Relaxed structures: VBAsO

In VBAsO, every V atom was replaced by Nb or Ta. Each began in the structure of VBAsO, and the atoms and the lattice relaxed within its symmetry.

VBAsO (P4/nmm), spin-polarized, unstable to distortion according to a learned potential, relaxed in PBEsol (GPAW):
{"group": "P4/nmm", "origin": 2, "cell": {"a": 3.52, "c": 8.58}, "sites": [["As", "2c", 0.25, 0.25, 0.1499], ["B", "2a", 0.25, 0.75, 0], ["O", "2b", 0.25, 0.75, 0.5], ["V", "2c", 0.25, 0.25, 0.6054]]}

VBAsO (P4/nmm), spin-polarized, unstable to distortion according to a learned potential, relaxed in SCAN+rVV10 (VASP):
{"group": "P4/nmm", "origin": 2, "cell": {"a": 3.546, "c": 8.588}, "sites": [["As", "2c", 0.25, 0.25, 0.1464], ["B", "2a", 0.25, 0.75, 0], ["O", "2b", 0.25, 0.75, 0.5], ["V", "2c", 0.25, 0.25, 0.6045]]}

NbBAsO (P4/nmm), unstable to distortion according to a learned potential, relaxed in PBEsol (GPAW):
{"group": "P4/nmm", "origin": 2, "cell": {"a": 3.28, "c": 9.207}, "sites": [["As", "2c", 0.25, 0.25, 0.2045], ["B", "2a", 0.25, 0.75, 0], ["Nb", "2c", 0.25, 0.25, 0.6429], ["O", "2b", 0.25, 0.75, 0.5]]}

NbBAsO (P4/nmm), unstable to distortion according to a learned potential, relaxed in SCAN+rVV10 (VASP):
{"group": "P4/nmm", "origin": 2, "cell": {"a": 3.291, "c": 9.353}, "sites": [["As", "2c", 0.25, 0.25, 0.2102], ["B", "2a", 0.25, 0.75, 0], ["Nb", "2c", 0.25, 0.25, 0.6413], ["O", "2b", 0.25, 0.75, 0.5]]}

TaBAsO (P4/nmm), unstable to distortion according to a learned potential, relaxed in PBEsol (GPAW):
{"group": "P4/nmm", "origin": 2, "cell": {"a": 3.27, "c": 9.417}, "sites": [["As", "2c", 0.25, 0.25, 0.2098], ["B", "2a", 0.25, 0.75, 0], ["O", "2b", 0.25, 0.75, 0.5], ["Ta", "2c", 0.25, 0.25, 0.6418]]}

TaBAsO (P4/nmm), unstable to distortion according to a learned potential, relaxed in SCAN+rVV10 (VASP):
{"group": "P4/nmm", "origin": 2, "cell": {"a": 3.273, "c": 9.493}, "sites": [["As", "2c", 0.25, 0.25, 0.2143], ["B", "2a", 0.25, 0.75, 0], ["O", "2b", 0.25, 0.75, 0.5], ["Ta", "2c", 0.25, 0.25, 0.6402]]}

TaBAsO (P4/nmm), held on the lattice of VBAsO, relaxed in r2SCAN (VASP):
{"group": "P4/nmm", "origin": 2, "cell": {"a": 3.566, "c": 8.706}, "sites": [["As", "2c", 0.25, 0.25, 0.2008], ["B", "2a", 0.25, 0.75, 0], ["O", "2b", 0.25, 0.75, 0.5], ["Ta", "2c", 0.25, 0.25, 0.6433]]}

TaBAsO (P4/nmm), held on the lattice of VBAsO, relaxed in PBEsol (GPAW):
{"group": "P4/nmm", "origin": 2, "cell": {"a": 3.52, "c": 8.58}, "sites": [["As", "2c", 0.25, 0.25, 0.1961], ["B", "2a", 0.25, 0.75, 0], ["O", "2b", 0.25, 0.75, 0.5], ["Ta", "2c", 0.25, 0.25, 0.6473]]}

TaBAsO (P4/nmm), held on the lattice of VBAsO, relaxed in SCAN+rVV10 (VASP):
{"group": "P4/nmm", "origin": 2, "cell": {"a": 3.546, "c": 8.582}, "sites": [["As", "2c", 0.25, 0.25, 0.2008], ["B", "2a", 0.25, 0.75, 0], ["O", "2b", 0.25, 0.75, 0.5], ["Ta", "2c", 0.25, 0.25, 0.646]]}
